Magnetic moments of Rb2NiBi2 (Cmcm)

The starting structure is that of Cs2PdBi2 (Cmcm), with Pd replaced by Ni, and Cs replaced by Rb.

Method
VASP relaxed the atoms and the lattice in PBE, with PBE PAW potentials (Ni_pv, Rb_sv, Bi), a 520 eV cutoff, Gaussian smearing of 0.1 eV and 4×4×4 k-points along the computed cell's own vectors. The spins are collinear and spin–orbit coupling is left out, so no moment has an orbital part. An atom's moment is the part within a sphere round it, so the atoms' moments needn't add up to the cell's. In a test, a search of spin orders like the one below ended with antiparallel spins for three in four known antiferromagnets, and with parallel ones for seven in eight ferromagnets.

Computing times, on virtual CPUs of a shared Intel Xeon server
Method | k-points | Work | Runs | Total CPU time
PBE (VASP) | 4×4×4 | 1 cell of 10 atoms, relaxed | 8 | 8.5 h
A total includes any relaxation, mostly from another method's geometry, and further runs for band edges, spin states, other properties or references, whose cells and meshes can differ.

The PBE formation energy is against the pure elements, each relaxed by the same method, and has no fitted corrections. In a test on known compounds, such values lay typically 0.05 eV per atom from measured enthalpies, and over 0.18 in one case of ten. It doesn't show whether the crystal is stable against other compounds.

Structure
The crystal is orthorhombic (Cmcm). Its 10-atom cell in JSON:
{"lattice_angstrom": [[3.8531, -7.3924, 0.0], [3.8531, 7.3924, 0.0], [0.0, 0.0, 6.5253]], "species": ["Ni", "Ni", "Rb", "Rb", "Rb", "Rb", "Bi", "Bi", "Bi", "Bi"], "fractional": [[0.0, 0.0, 0.5], [0.0, 0.0, 0.0], [0.6106, 0.3894, 0.25], [0.3894, 0.6106, 0.75], [0.197, 0.803, 0.25], [0.803, 0.197, 0.75], [0.708, 0.8974, 0.25], [0.8974, 0.708, 0.75], [0.292, 0.1026, 0.75], [0.1026, 0.292, 0.25]]}

Spin moments in μB, in the same order of atoms:
PBE: 0.08 0.08 0.00 0.00 0.00 0.00 0.00 0.00 0.00 0.00

Results
Property | Method and value
Net spin moment of the 10-atom cell | PBE gives 0.15 μB
Formation energy | PBE gives −0.207 eV/atom
Volume | PBE gives 37.17 Å³ per atom

In PBE the state given has no atom with a moment of 0.1 μB or more, and no gap or one of under 0.1 eV. Its spins started with sizes of 1.5 μB on Ni. The crystal was first relaxed from a start with parallel spins, and two other patterns of signs were then tried at that geometry. The first state is the one given. The nearest other had no atom with a moment of 0.1 μB or more, with a net moment of 0.00 μB for this cell, and lay within 1 meV per atom of Ni of it, above or below. So small a difference leaves the true order open. The relaxation kept the symmetry of the atoms and their starting spins. Any distortions of under 0.02 Å were then averaged out.